Relaxed structures: LaGaAs

Biaxial strain was applied to LaGaAs in the (100) plane. Positive strain is tensile. Indices refer to the conventional cell of the ordered crystal (I-4m2). The atoms and the rest of the lattice relaxed, so that the only stress is the imposed one.

LaGaAs (I-4m2), -1% biaxial strain in the (100) plane, relaxed in PBEsol (VASP):
{"group": "Imm2", "cell": {"a": 4.078, "b": 4.178, "c": 16.075}, "sites": [["As", "2a", 0, 0, 0.09], ["As", "2a", 0, 0, 0.9079], ["Ga", "2b", 0, 0.5, 0.6749], ["Ga", "2b", 0, 0.5, 0.8276], ["La", "2a", 0, 0, 0.5], ["La", "2b", 0, 0.5, 0.2496]]}

LaGaAs (I-4m2), -1% biaxial strain in the (100) plane, relaxed in PBE+D3(BJ) (CP2K):
{"group": "Imm2", "cell": {"a": 4.097, "b": 4.198, "c": 16.193}, "sites": [["As", "2a", 0, 0, 0.0893], ["As", "2a", 0, 0, 0.9086], ["Ga", "2b", 0, 0.5, 0.6752], ["Ga", "2b", 0, 0.5, 0.8276], ["La", "2a", 0, 0, 0.4999], ["La", "2b", 0, 0.5, 0.2494]]}

LaGaAs (I-4m2), -2% biaxial strain in the (100) plane, relaxed in PBEsol (VASP):
{"group": "Imm2", "cell": {"a": 4.037, "b": 4.229, "c": 15.913}, "sites": [["As", "2a", 0, 0, 0.0891], ["As", "2a", 0, 0, 0.9072], ["Ga", "2b", 0, 0.5, 0.6755], ["Ga", "2b", 0, 0.5, 0.8289], ["La", "2a", 0, 0, 0.5002], ["La", "2b", 0, 0.5, 0.249]]}

LaGaAs (I-4m2), -2% biaxial strain in the (100) plane, relaxed in PBE+D3(BJ) (CP2K):
{"group": "Imm2", "cell": {"a": 4.056, "b": 4.249, "c": 16.029}, "sites": [["As", "2a", 0, 0, 0.0884], ["As", "2a", 0, 0, 0.9079], ["Ga", "2b", 0, 0.5, 0.6757], ["Ga", "2b", 0, 0.5, 0.8289], ["La", "2a", 0, 0, 0.5001], ["La", "2b", 0, 0.5, 0.249]]}

LaGaAs (I-4m2), -3% biaxial strain in the (100) plane, relaxed in PBEsol (VASP):
{"group": "Imm2", "cell": {"a": 3.995, "b": 4.288, "c": 15.75}, "sites": [["As", "2a", 0, 0, 0.0881], ["As", "2a", 0, 0, 0.9063], ["Ga", "2b", 0, 0.5, 0.6761], ["Ga", "2b", 0, 0.5, 0.8305], ["La", "2a", 0, 0, 0.5006], ["La", "2b", 0, 0.5, 0.2484]]}

LaGaAs (I-4m2), -3% biaxial strain in the (100) plane, relaxed in PBE+D3(BJ) (CP2K):
{"group": "Imm2", "cell": {"a": 4.014, "b": 4.31, "c": 15.866}, "sites": [["As", "2a", 0, 0, 0.0873], ["As", "2a", 0, 0, 0.9068], ["Ga", "2b", 0, 0.5, 0.6764], ["Ga", "2b", 0, 0.5, 0.8307], ["La", "2a", 0, 0, 0.5004], ["La", "2b", 0, 0.5, 0.2483]]}

LaGaAs (I-4m2), -3% biaxial strain in the (100) plane, other dimensions held, relaxed in PBEsol (VASP):
{"group": "Imm2", "cell": {"a": 3.995, "b": 4.119, "c": 15.75}, "sites": [["As", "2a", 0, 0, 0.0892], ["As", "2a", 0, 0, 0.9085], ["Ga", "2b", 0, 0.5, 0.6747], ["Ga", "2b", 0, 0.5, 0.8281], ["La", "2a", 0, 0, 0.5003], ["La", "2b", 0, 0.5, 0.2493]]}

LaGaAs (I-4m2), -3% biaxial strain in the (100) plane, other dimensions held, relaxed in PBE+D3(BJ) (CP2K):
{"group": "Imm2", "cell": {"a": 4.014, "b": 4.139, "c": 15.866}, "sites": [["As", "2a", 0, 0, 0.0885], ["As", "2a", 0, 0, 0.9091], ["Ga", "2b", 0, 0.5, 0.675], ["Ga", "2b", 0, 0.5, 0.828], ["La", "2a", 0, 0, 0.5002], ["La", "2b", 0, 0.5, 0.2492]]}
